Crystal record: Mg2CdZnSe4 (Amm2)

This crystal was modelled from Mg2CdZnTe4 (Amm2; itself made from MgCdTe2 by substitution) by replacing Te by Se.

Structure relaxed by r2SCAN in our DFT code. Also run on that structure: the hybrid HSE06 (VASP).

Computing times, on virtual CPUs of a shared AMD EPYC server
Method | k-points | One run
r2SCAN (our DFT code) | 6×4×4 | 64 s on 1 CPU
r2SCAN+rVV10 (our DFT code) | 6×4×4 | 44 s on 1 CPU
HSE06 (VASP) | 4×2×2 | not given
r2SCANh+SOC (our DFT code) | 4×2×2 | 3.6 min on 4 CPUs
One run is the wall time to compute the 8-atom cell from scratch, at fixed geometry with those k-points, plus any analysis of its bands, orbitals and charges, which differs between methods.

For the thermal conductivity, force constants were fitted to randomly displaced supercells, with k-meshes of their own, for the phonons' Boltzmann equation with three-phonon, four-phonon and isotope scattering. The crystal is perfect, ordered and at its 0 K volume, and conduction and scattering by electrons are left out. With r2SCAN or PBEsol, half of about 90 measured crystals came within a fifth and nine in ten within a factor of 2, not counting the softest and most anharmonic, for which no value is given. A random alloy can conduct several times less than an ordered one, and tens of times less if its masses differ widely. A learned potential lacks long-range dipole forces, and is typically 10 to 25% from DFT.

Band gap (eV): r2SCAN gives 2.11, HSE06 gives 2.56
Formation energy (eV/atom): r2SCAN gives −1.118
Volume per atom (Å³): r2SCAN gives 26.00
Mean lattice thermal conductivity at 300 K (W/(m K)): r2SCAN gives 7.38

In r2SCAN the gap is direct; the valence edge is mainly Se p. The machine-learned potential PET-OMAD-S+D3(BJ) disagrees on the mean lattice thermal conductivity at 300 K, giving 4.01 W/(m K). LDA in the program VASP disagrees on the band gap, giving 1.45 eV.

At 0 K, r2SCAN finds no imaginary vibration at the zone centre.

The crystal is orthorhombic (Amm2). Its primitive cell in JSON:
{"lattice_angstrom": [[4.1865, 0.0, 0.0], [0.0, 4.2028, 5.9098], [0.0, -4.2028, 5.9098]], "species": ["Mg", "Mg", "Zn", "Cd", "Se", "Se", "Se", "Se"], "fractional": [[0.5, 0.9986, 0.5014], [0.5, 0.5014, 0.9986], [0.0, 0.5003, 0.5003], [0.0, 0.9982, 0.9982], [0.5, 0.1311, 0.1311], [0.0, 0.1381, 0.6134], [0.5, 0.6189, 0.6189], [0.0, 0.6134, 0.1381]]}